Ni2InAs (Pmn21)

This crystal was modelled from Ni2GaAs (Pmn21; itself made from NiSi by substitution) by replacing Ga by In.

Method
We optimised the atoms and lattice with plane-wave PBE in VASP, keeping the symmetry. For comparison we relaxed it with the machine-learned potential MACE-MPA-0, r2SCAN (our DFT code) and LDA (our DFT code).

Computing times, on virtual CPUs of a shared Intel Xeon (Granite Rapids) server
Method | k-points | One run
PBE (VASP) | 12×7×7 | not given
LDA (our DFT code) | 12×7×7 | 2.8 min on 1 CPU
r2SCAN (our DFT code) | 12×7×7 | 2.6 min on 2 CPUs
MACE-MPA-0 | n/a | under 1 s on 1 CPU
One run is the wall time to compute the 8-atom cell from scratch, at fixed geometry with those k-points, plus any analysis of its bands, orbitals and charges, which differs between methods.

The density of states is a broadened average over interpolated bands, and can be 20% or more from the value at the Fermi level itself. The properties listed below are for a state with no moment on Ni.

Structure
The crystal is orthorhombic, Pmn21 (No. 31), with a = 3.431 Å, b = 6.128 Å, c = 5.879 Å. Its sites are Ni 2a (0, 0.803, 0.812), 2a (0, 0.212, 0.680); In 2a (0, 0.461, 0.091); As 2a (0, 0.928, 0.417).

Properties
Property | Method and value
Formation energy (eV/atom) | PBE gives −0.240, MACE-MPA-0 gives −0.223, r2SCAN gives −0.254, LDA gives −0.299
Volume per atom (Å³) | PBE gives 15.45, MACE-MPA-0 gives 15.50, r2SCAN gives 14.95, LDA gives 14.23
Bulk modulus (GPa) | MACE-MPA-0 gives 103
Density of states at E_F (states/eV per atom) | PBE gives 0.37, r2SCAN gives 0.34, LDA gives 0.33

It has no band gap in PBE.

Stability
At 0 K, MACE-MPA-0 finds no imaginary vibration in a supercell of 16 atoms.